Monoclinic ScGaAl2N4 from first principles

This crystal was modelled from InGaAl2N4 (C2/m; itself made from AlN by substitution) by replacing In by Sc.

How was it computed?
The geometry is from HSE06 (VASP, 520 eV cutoff) under symmetry constraints. Single-point runs followed with RPA@r2SCAN (VASP). Values from r2SCAN (VASP) follow a separate relaxation.

Computing times, on virtual CPUs of a shared Intel Xeon server
Method | k-points | One run
HSE06 (VASP) | 5×5×3 | 15 min on 16 CPUs
r2SCAN (VASP) | 9×9×5 | 4.2 min on 2 CPUs
TASK (VASP) | 9×9×5 | 5 min on 1 CPU
RPA@r2SCAN (VASP) | n/a | 35 min on 16 CPUs
One run is the wall time to compute the 8-atom cell from scratch, at fixed geometry with those k-points, plus any analysis of its bands, orbitals and charges, which differs between methods. Semilocal runs correct the energies, forces and stresses of HSE06 (VASP) for a coarse k-mesh, and a single run's time leaves them out. The RPA's time for a cell covers about twenty starts of its program, on the primitive cell and several k-meshes, which count as one run.

The RPA's numerical error is about 5 meV per atom in a crystal with a clear gap and 15 in one without, or at times three times that, so it doesn't resolve smaller differences. The HSE06 k-mesh is coarse, which can put its gap about 0.05 eV off.

Where are the atoms?
The crystal is monoclinic (C2/m). Its primitive cell in JSON:
{"lattice_angstrom": [[4.9439, -1.4898, 0.0092], [4.9439, 1.4898, 0.0092], [-0.8894, 0.0, 5.0553]], "species": ["N", "N", "N", "N", "Al", "Al", "Ga", "Sc"], "fractional": [[0.8648, 0.8648, 0.6273], [0.3681, 0.3681, 0.1131], [0.6319, 0.6319, 0.8869], [0.1352, 0.1352, 0.3727], [0.7475, 0.7475, 0.2459], [0.2525, 0.2525, 0.7541], [0.0, 0.0, 0.0], [0.5, 0.5, 0.5]]}

What does the calculation predict?
Property | Method and value
Band gap (eV) | HSE06 gives 3.12, r2SCAN gives 2.26
Formation energy (eV/atom) | HSE06 gives −1.193, r2SCAN gives −1.296, RPA@r2SCAN gives −1.228
Volume per atom (Å³) | HSE06 gives 9.31, r2SCAN gives 9.36
Harmonic-mean electron mass (m_e) | HSE06 gives 0.478, r2SCAN gives 0.525

In HSE06 the gap is indirect; the valence edge is mainly N p.

What is known of its stability?
At 0 K, PBEsol in the program VASP finds no imaginary vibration at the zone centre.